Crystal record: C4H7N3S2 (P21/c)

This crystal was built from C4H7N3O2 (P21/c) by replacing O by S.

How was it computed?
VASP relaxed the cell in HSE06+D3, with PBE PAW potentials (H, C, N, S), a 520 eV cutoff, Gaussian smearing of 0.02 eV, 25% exact exchange screened at 0.2 1/Å, and energies, forces and stresses corrected to twice the k-points along each axis by r2SCAN's change. A copy was also relaxed with r2SCAN+D3(BJ) (our DFT code).

Computing times, on virtual CPUs of a shared AMD EPYC server
Method | k-points | One run
HSE06+D3 (VASP) | 3×2×2 | not given
r2SCAN+D3(BJ) (our DFT code) | 4×3×2 | 85 s on 2 CPUs
rMS-RPBEl (VASP) | 4×3×2 | not given
r2SCAN+rVV10 (our DFT code) | 4×3×2 | 50 s on 8 CPUs
DD-RSH-CAM (our DFT code) | 2×2×1 | 75 s on 2 CPUs
One run is the wall time to compute the 64-atom cell from scratch, at fixed geometry with those k-points, plus any analysis of its bands, orbitals and charges, which differs between methods. One run of DD-RSH-CAM (our DFT code) leaves out the run for its permittivity. Semilocal runs correct the energies, forces and stresses of HSE06+D3 (VASP) for a coarse k-mesh, and a single run's time leaves them out.

An atom moved by 1.0 Å as the cell relaxed, so its bonds may not be those that it was built with. The cell's proportions changed by 23% as it relaxed. The formation energy's elemental references include diamond-cubic C and the S8 molecule. HSE06+D3 (VASP): In tests on layered crystals, this functional mostly had a layer's own lattice within 1%, but put the layers 2 to 3% too far apart. The HSE06+D3 k-mesh is coarse, which can put its gap about 0.05 eV off.

What does the calculation predict?
Property | HSE06+D3 | r2SCAN+D3(BJ)
Band gap (eV) | 2.65 | 1.64
Formation energy (eV/atom) | n/a | −0.020
Volume per atom (Å³) | 10.85 | 10.69

In HSE06+D3 the gap is direct. The hybrid DD-RSH-CAM in our DFT code disagrees on the band gap, giving 4.04 eV.

What is known of its stability?
At 0 K, rVV10 in our DFT code finds no imaginary vibration at the zone centre.

Where are the atoms?
Monoclinic, P21/c (No. 14), with a = 5.846 Å, b = 8.571 Å, c = 13.855 Å, β = 90.8°
H 4e (0.413, 0.641, 0.0358), 4e (0.531, 0.416, 0.3591), 4e (0.286, 0.935, 0.0379), 4e (0.197, 0.004, 0.1514), 4e (0.081, 0.280, 0.4750), 4e (0.161, 0.346, 0.3584), 4e (0.146, 0.143, 0.3832)
C 4e (0.331, 0.513, 0.1580), 4e (0.181, 0.756, 0.1343), 4e (0.292, 0.912, 0.1154), 4e (0.069, 0.256, 0.3976)
N 4e (0.193, 0.704, 0.2379), 4e (0.738, 0.048, 0.2568), 4e (0.301, 0.626, 0.0902)
S 4e (0.777, 0.310, 0.1661), 4e (0.429, 0.327, 0.1259)